Relaxed structures: Y2Au3Ga4Al

In Y2Au3Ga4Al, one Y atom in 6 was replaced by Zr or Hf. All runs used one cell of 30 atoms, in which the atoms and the lattice relaxed.

Y2Au3Ga4Al (C222), relaxed in r2SCAN:
{"group": "C222", "cell": {"a": 5.821, "b": 5.851, "c": 11.28}, "sites": [["Al", "2b", 0, 0.5, 0], ["Au", "2a", 0, 0, 0], ["Au", "4k", 0.25, 0.25, 0.3596], ["Ga", "2c", 0, 0.5, 0.5], ["Ga", "2d", 0, 0, 0.5], ["Ga", "4k", 0.25, 0.25, 0.141], ["Y", "4k", 0.25, 0.25, 0.756]]}

Zr substituting for Y in Y2Au3Ga4Al (C222), 1 in 6, relaxed in r2SCAN:
30
Lattice="4.0808 4.0832 0 -4.0521 8.1378 0 0 0 11.4259" pbc="T T T"
Al 2.03 2.053 0.014
Au 0.033 4.069 0.01
Au 4.058 4.088 0.01
Al -2.021 6.106 0.02
Al 2.06 6.104 0.014
Au 0.019 8.147 0.033
Ga -2.001 4.05 1.632
Ga -2.042 8.161 1.632
Ga 2.045 4.078 1.667
Zr 0.005 2.037 2.513
Y 0.013 6.116 2.771
Y 0.025 10.178 2.771
Au -1.962 4.013 4.083
Au 2.045 4.078 4.106
Au -2.081 8.198 4.083
Ga 2.039 2.05 5.729
Ga 0.022 4.076 5.736
Ga 4.069 4.08 5.736
Ga -2.021 6.106 5.67
Ga 2.051 6.107 5.729
Ga 0.019 8.147 5.66
Au 0.005 2.037 7.352
Au -0.006 6.138 7.352
Au 0.044 10.157 7.352
Y 2.045 4.078 8.637
Y -2.027 4.071 8.664
Y -2.016 8.141 8.664
Ga 0.005 2.037 9.812
Ga 0.015 6.111 9.83
Ga 0.023 10.184 9.83

Zr substituting for Y in Y2Au3Ga4Al (C222), 1 in 6, relaxed in PBEsol:
30
Lattice="4.0453 4.0507 0 -4.0198 8.076 0 0 0 11.4095" pbc="T T T"
Al 2.013 2.036 0.017
Au 0.027 4.037 0.01
Au 4.027 4.056 0.01
Al -2.006 6.059 0.021
Al 2.041 6.057 0.017
Au 0.017 8.084 0.027
Ga -1.988 4.02 1.634
Ga -2.024 8.098 1.634
Ga 2.027 4.046 1.666
Zr 0.004 2.021 2.529
Y 0.012 6.068 2.764
Y 0.022 10.101 2.764
Au -1.941 3.98 4.072
Au 2.027 4.046 4.093
Au -2.07 8.138 4.072
Ga 0.017 8.084 5.644
Ga 2.02 2.035 5.721
Ga 0.023 4.045 5.732
Ga 4.031 4.048 5.732
Ga -2.006 6.059 5.654
Ga 2.034 6.058 5.721
Au 0.004 2.021 7.35
Au -0.009 6.096 7.344
Au 0.043 10.073 7.344
Y 2.027 4.046 8.623
Y -2.009 4.04 8.652
Y -2.002 8.078 8.652
Ga 0.004 2.021 9.795
Ga 0.015 6.063 9.808
Ga 0.019 10.106 9.808

Hf substituting for Y in Y2Au3Ga4Al (C222), 1 in 6, relaxed in r2SCAN:
30
Lattice="4.0732 4.0698 0 -4.0388 8.1054 0 0 0 11.4668" pbc="T T T"
Al 2.031 2.049 0.009
Au 0.035 4.047 0.014
Au 4.05 4.081 0.014
Al -2.014 6.082 0.025
Al 2.053 6.08 0.009
Au 0.023 8.117 0.038
Ga -1.994 4.028 1.638
Ga -2.033 8.135 1.638
Ga 2.042 4.064 1.674
Hf 0.006 2.029 2.489
Y 0.012 6.093 2.788
Y 0.033 10.14 2.788
Au -1.925 3.963 4.087
Au 2.042 4.064 4.112
Au -2.102 8.201 4.087
Ga -2.014 6.082 5.664
Ga 0.023 8.117 5.655
Ga 2.043 2.051 5.767
Ga 0.03 4.066 5.767
Ga 4.055 4.062 5.767
Ga 2.042 6.077 5.767
Au 0.006 2.029 7.383
Au -0.018 6.128 7.383
Au 0.064 10.106 7.383
Y 2.042 4.064 8.671
Y -2.006 8.111 8.706
Y 2.052 8.123 8.706
Ga 0.006 2.029 9.844
Ga 0.014 6.086 9.864
Ga 0.031 10.148 9.864

Hf substituting for Y in Y2Au3Ga4Al (C222), 1 in 6, relaxed in PBEsol:
30
Lattice="4.0413 4.038 0 -4.0094 8.0444 0 0 0 11.4427" pbc="T T T"
Al 2.016 2.032 0.012
Au 0.029 4.018 0.015
Au 4.023 4.047 0.015
Al -1.999 6.036 0.025
Al 2.036 6.033 0.012
Au 0.021 8.055 0.03
Ga -1.984 4 1.638
Ga -2.015 8.071 1.638
Ga 2.026 4.033 1.671
Hf 0.005 2.014 2.516
Y 0.011 6.046 2.776
Y 0.031 10.064 2.776
Au -1.905 3.93 4.073
Au 2.026 4.033 4.098
Au -2.094 8.142 4.073
Ga -1.999 6.036 5.643
Ga 0.021 8.055 5.63
Ga 2.025 2.036 5.757
Ga 0.031 4.035 5.76
Ga 4.021 4.03 5.76
Ga 2.027 6.03 5.757
Au 0.005 2.014 7.377
Au -0.022 6.088 7.368
Au 0.064 10.022 7.368
Y -2.005 4.023 8.689
Y 2.026 4.033 8.651
Y -1.994 8.049 8.689
Ga 0.005 2.014 9.822
Ga 0.015 6.039 9.835
Ga 0.028 10.071 9.835
